Relaxed structures: InAlO3

Biaxial strain was applied to InAlO3 in the (0001) plane. Positive strain is tensile. Indices refer to the conventional cell of the ordered crystal (R3c). The atoms and the rest of the lattice relaxed, so that the only stress is the imposed one.

InAlO3 (R3c), -2% biaxial strain in the (0001) plane, relaxed in PBEsol (VASP):
{"group": "R3c", "cell": {"a": 5.047, "c": 13.542}, "sites": [["Al", "6a", 0, 0, 0.1503], ["In", "6a", 0, 0, 0.3688], ["O", "18b", 0.01, 0.4022, 0.4103]]}

InAlO3 (R3c), -1% biaxial strain in the (0001) plane, relaxed in PBEsol (VASP):
{"group": "R3c", "cell": {"a": 5.099, "c": 13.437}, "sites": [["Al", "6a", 0, 0, 0.3502], ["In", "6a", 0, 0, 0.1304], ["O", "18b", 0.0681, 0.3438, 0.9231]]}

InAlO3 (R3c), +1% biaxial strain in the (0001) plane, relaxed in PBEsol (VASP):
{"group": "R3c", "cell": {"a": 5.202, "c": 13.241}, "sites": [["Al", "6a", 0, 0, 0.3511], ["In", "6a", 0, 0, 0.129], ["O", "18b", 0.0666, 0.3445, 0.9233]]}

InAlO3 (R3c), +2% biaxial strain in the (0001) plane, relaxed in PBEsol (VASP):
{"group": "R3c", "cell": {"a": 5.253, "c": 13.148}, "sites": [["Al", "6a", 0, 0, 0.3516], ["In", "6a", 0, 0, 0.1284], ["O", "18b", 0.0657, 0.3447, 0.9234]]}

InAlO3 (R3c), +2% biaxial strain in the (0001) plane, other dimensions held, relaxed in PBEsol (VASP):
{"group": "R3c", "cell": {"a": 5.253, "c": 13.339}, "sites": [["Al", "6a", 0, 0, 0.3515], ["In", "6a", 0, 0, 0.1303], ["O", "18b", 0.0652, 0.3449, 0.9227]]}
